Relaxed structures: Nb2WCrN2

One point defect at a time was put into Nb2WCrN2: Nb vacancy (site 2 of 2); Nb-on-W antisite. The perfect cell has 24 atoms. Its lattice was held, and the atoms relaxed.

A neutral Nb vacancy (site 2 of 2) in Nb2WCrN2 (P4mm), 24-atom cell, relaxed in PBE:
{"group": "I4mm", "cell": {"a": 6.129, "c": 15.212}, "sites": [["Cr", "8c", 0.2477, 0.2477, 0.2998], ["N", "2a", 0, 0, 0.0674], ["N", "2a", 0, 0, 0.5694], ["N", "4b", 0, 0.5, 0.0661], ["N", "8c", 0.2442, 0.2442, 0.9311], ["Nb", "2a", 0, 0, 0.9108], ["Nb", "4b", 0, 0.5, 0.416], ["Nb", "8c", 0.245, 0.245, 0.5778], ["W", "2a", 0, 0, 0.2083], ["W", "2a", 0, 0, 0.7118], ["W", "4b", 0, 0.5, 0.2094]]}

A neutral Nb-on-W antisite in Nb2WCrN2 (P4mm), 24-atom cell, relaxed in PBE:
{"group": "I4mm", "cell": {"a": 6.129, "c": 15.212}, "sites": [["Cr", "8c", 0.2475, 0.2475, 0.7995], ["N", "2a", 0, 0, 0.0634], ["N", "2a", 0, 0, 0.565], ["N", "4b", 0, 0.5, 0.0651], ["N", "8c", 0.2499, 0.2499, 0.4319], ["Nb", "2a", 0, 0, 0.2087], ["Nb", "2a", 0, 0, 0.4145], ["Nb", "2a", 0, 0, 0.9142], ["Nb", "4b", 0, 0.5, 0.414], ["Nb", "8c", 0.2498, 0.2498, 0.0821], ["W", "2a", 0, 0, 0.7069], ["W", "4b", 0, 0.5, 0.2078]]}
